Relaxed structures: RhPd3

One point defect at a time was put into RhPd3: Rh vacancy; Pd vacancy; Rh-on-Pd antisite. The perfect cell has 32 atoms. Its lattice was held, and the atoms relaxed.

RhPd3 (Pm-3m), relaxed in r2SCAN (our DFT code):
{"group": "Pm-3m", "cell": {"a": 3.88}, "sites": [["Pd", "3c", 0, 0.5, 0.5], ["Rh", "1a", 0, 0, 0]]}

RhPd3 (Pm-3m), relaxed in BEEF-vdW (VASP):
{"group": "Pm-3m", "cell": {"a": 3.946}, "sites": [["Pd", "3c", 0, 0.5, 0.5], ["Rh", "1a", 0, 0, 0]]}

RhPd3 (Pm-3m), relaxed in r2SCAN+SOC (our DFT code):
{"group": "Pm-3m", "cell": {"a": 3.88}, "sites": [["Pd", "3c", 0, 0.5, 0.5], ["Rh", "1a", 0, 0, 0]]}

A neutral Rh vacancy in RhPd3 (Pm-3m), 32-atom cell, relaxed in r2SCAN (our DFT code):
{"group": "Pm-3m", "cell": {"a": 7.759}, "sites": [["Pd", "12i", 0, 0.2485, 0.2485], ["Pd", "12j", 0.2496, 0.2496, 0.5], ["Rh", "1b", 0.5, 0.5, 0.5], ["Rh", "3c", 0, 0.5, 0.5], ["Rh", "3d", 0, 0, 0.5]]}

A neutral Rh vacancy in RhPd3 (Pm-3m), 32-atom cell, relaxed in PBEsol (our DFT code):
{"group": "Pm-3m", "cell": {"a": 7.702}, "sites": [["Pd", "12i", 0, 0.2483, 0.2483], ["Pd", "12j", 0.2495, 0.2495, 0.5], ["Rh", "1b", 0.5, 0.5, 0.5], ["Rh", "3c", 0, 0.5, 0.5], ["Rh", "3d", 0, 0, 0.5]]}

A neutral Rh vacancy in RhPd3 (Pm-3m), 32-atom cell, relaxed in BEEF-vdW (VASP):
{"group": "Pm-3m", "cell": {"a": 7.891}, "sites": [["Pd", "12i", 0, 0.2486, 0.2486], ["Pd", "12j", 0.2496, 0.2496, 0.5], ["Rh", "1b", 0.5, 0.5, 0.5], ["Rh", "3c", 0, 0.5, 0.5], ["Rh", "3d", 0, 0, 0.5]]}

A neutral Rh vacancy in RhPd3 (Pm-3m), 32-atom cell, relaxed in r2SCAN+SOC (our DFT code):
{"group": "Pm-3m", "cell": {"a": 7.76}, "sites": [["Pd", "12i", 0, 0.2486, 0.2486], ["Pd", "12j", 0.2496, 0.2496, 0.5], ["Rh", "1b", 0.5, 0.5, 0.5], ["Rh", "3c", 0, 0.5, 0.5], ["Rh", "3d", 0, 0, 0.5]]}

A neutral Pd vacancy in RhPd3 (Pm-3m), 32-atom cell, relaxed in r2SCAN (our DFT code):
{"group": "P4/mmm", "cell": {"a": 7.759, "c": 7.759}, "sites": [["Pd", "1b", 0, 0, 0.5], ["Pd", "1c", 0.5, 0.5, 0], ["Pd", "1d", 0.5, 0.5, 0.5], ["Pd", "2e", 0, 0.5, 0.5], ["Pd", "2f", 0, 0.5, 0], ["Pd", "8s", 0, 0.2443, 0.2409], ["Pd", "8t", 0.2482, 0.5, 0.2513], ["Rh", "4j", 0.2508, 0.2508, 0], ["Rh", "4k", 0.2468, 0.2468, 0.5]]}

A neutral Pd vacancy in RhPd3 (Pm-3m), 32-atom cell, relaxed in PBEsol (our DFT code):
{"group": "P4/mmm", "cell": {"a": 7.702, "c": 7.702}, "sites": [["Pd", "1b", 0, 0, 0.5], ["Pd", "1c", 0.5, 0.5, 0], ["Pd", "1d", 0.5, 0.5, 0.5], ["Pd", "2e", 0, 0.5, 0.5], ["Pd", "2f", 0, 0.5, 0], ["Pd", "8s", 0, 0.2445, 0.2415], ["Pd", "8t", 0.2482, 0.5, 0.2513], ["Rh", "4j", 0.2508, 0.2508, 0], ["Rh", "4k", 0.2471, 0.2471, 0.5]]}

A neutral Pd vacancy in RhPd3 (Pm-3m), 32-atom cell, relaxed in BEEF-vdW (VASP):
{"group": "P4/mmm", "cell": {"a": 7.891, "c": 7.891}, "sites": [["Pd", "1b", 0, 0, 0.5], ["Pd", "1c", 0.5, 0.5, 0], ["Pd", "1d", 0.5, 0.5, 0.5], ["Pd", "2e", 0, 0.5, 0.5], ["Pd", "2f", 0, 0.5, 0], ["Pd", "8s", 0, 0.2445, 0.2412], ["Pd", "8t", 0.2483, 0.5, 0.2513], ["Rh", "4j", 0.251, 0.251, 0], ["Rh", "4k", 0.2469, 0.2469, 0.5]]}

A neutral Pd vacancy in RhPd3 (Pm-3m), 32-atom cell, relaxed in r2SCAN+SOC (our DFT code):
{"group": "P4/mmm", "cell": {"a": 7.76, "c": 7.76}, "sites": [["Pd", "1b", 0, 0, 0.5], ["Pd", "1c", 0.5, 0.5, 0], ["Pd", "1d", 0.5, 0.5, 0.5], ["Pd", "2e", 0, 0.5, 0.5], ["Pd", "2f", 0, 0.5, 0], ["Pd", "8s", 0, 0.2443, 0.2408], ["Pd", "8t", 0.2482, 0.5, 0.2513], ["Rh", "4j", 0.2509, 0.2509, 0], ["Rh", "4k", 0.2468, 0.2468, 0.5]]}

A neutral Rh-on-Pd antisite in RhPd3 (Pm-3m), 32-atom cell, relaxed in r2SCAN (our DFT code):
{"group": "P4/mmm", "cell": {"a": 7.759, "c": 7.759}, "sites": [["Pd", "1b", 0, 0, 0.5], ["Pd", "1c", 0.5, 0.5, 0], ["Pd", "1d", 0.5, 0.5, 0.5], ["Pd", "2e", 0, 0.5, 0.5], ["Pd", "2f", 0, 0.5, 0], ["Pd", "8s", 0, 0.2488, 0.2497], ["Pd", "8t", 0.2499, 0.5, 0.2489], ["Rh", "1a", 0, 0, 0], ["Rh", "4j", 0.2463, 0.2463, 0], ["Rh", "4k", 0.2504, 0.2504, 0.5]]}

A neutral Rh-on-Pd antisite in RhPd3 (Pm-3m), 32-atom cell, relaxed in PBEsol (our DFT code):
{"group": "P4/mmm", "cell": {"a": 7.702, "c": 7.702}, "sites": [["Pd", "1b", 0, 0, 0.5], ["Pd", "1c", 0.5, 0.5, 0], ["Pd", "1d", 0.5, 0.5, 0.5], ["Pd", "2e", 0, 0.5, 0.5], ["Pd", "2f", 0, 0.5, 0], ["Pd", "8s", 0, 0.2489, 0.2496], ["Pd", "8t", 0.2499, 0.5, 0.2491], ["Rh", "1a", 0, 0, 0], ["Rh", "4j", 0.2468, 0.2468, 0], ["Rh", "4k", 0.2503, 0.2503, 0.5]]}

A neutral Rh-on-Pd antisite in RhPd3 (Pm-3m), 32-atom cell, relaxed in BEEF-vdW (VASP):
{"group": "P4/mmm", "cell": {"a": 7.891, "c": 7.891}, "sites": [["Pd", "1b", 0, 0, 0.5], ["Pd", "1c", 0.5, 0.5, 0], ["Pd", "1d", 0.5, 0.5, 0.5], ["Pd", "2e", 0, 0.5, 0.5], ["Pd", "2f", 0, 0.5, 0], ["Pd", "8s", 0, 0.2488, 0.2497], ["Pd", "8t", 0.2498, 0.5, 0.2489], ["Rh", "1a", 0, 0, 0], ["Rh", "4j", 0.2461, 0.2461, 0], ["Rh", "4k", 0.2504, 0.2504, 0.5]]}

A neutral Rh-on-Pd antisite in RhPd3 (Pm-3m), 32-atom cell, relaxed in r2SCAN+SOC (our DFT code):
{"group": "P4/mmm", "cell": {"a": 7.76, "c": 7.76}, "sites": [["Pd", "1b", 0, 0, 0.5], ["Pd", "1c", 0.5, 0.5, 0], ["Pd", "1d", 0.5, 0.5, 0.5], ["Pd", "2e", 0, 0.5, 0.5], ["Pd", "2f", 0, 0.5, 0], ["Pd", "8s", 0, 0.2489, 0.2497], ["Pd", "8t", 0.2498, 0.5, 0.2489], ["Rh", "1a", 0, 0, 0], ["Rh", "4j", 0.2464, 0.2464, 0], ["Rh", "4k", 0.2504, 0.2504, 0.5]]}
